Computed properties of NbWMo2 (Cmmm)

The starting structure is that of W (Im-3m), with 1/2 of the W replaced by Mo and 1/4 of the W replaced by Nb in one ordered arrangement.

Structure relaxed by PBEsol in the program Quantum ESPRESSO. Relaxed separately: the machine-learned potential PET-OMat-S.

Computing times, on virtual CPUs of a shared server
Method | k-points | One run
PBEsol (Quantum ESPRESSO) | 14×14×4 | 64 s on 8 CPUs
PET-OMat-S | n/a | under 1 s on 1 CPU
One run is the wall time to compute the 4-atom cell from scratch, at fixed geometry with those k-points, plus any analysis of its bands, orbitals and charges, which differs between methods.

The density of states is a broadened average over interpolated bands, and can be 20% or more from the value at the Fermi level itself. The Fermi velocity is from interpolated bands, which at times puts it 10 to 20% too low.

The crystal is orthorhombic (Cmmm). Its primitive cell in extended XYZ format, in Å:
4
Lattice="1.5798 -2.2423 0 1.5798 2.2423 0 0 0 8.9561" pbc="T T T"
Nb 1.58 0 0
Mo 0 0 6.668
Mo 0 0 2.288
W 1.58 0 4.478

At 0 K, PBEsol in the program GPAW finds no imaginary vibration at the zone centre.

Property | PBEsol | PET-OMat-S
Formation energy (eV/atom) | −0.061 | −0.047
Volume per atom (Å³) | 15.86 | 16.45
Bulk modulus (GPa) | n/a | 241
Density of states at E_F (states/eV per atom) | 0.45 | n/a
Shear modulus (GPa) | n/a | 97
Debye temperature from elasticity (K) | n/a | 376
Highest phonon at Γ (cm⁻¹) | n/a | 244
Mean Fermi velocity (10⁵ m/s) | 7.5 | n/a

It has no band gap in PBEsol.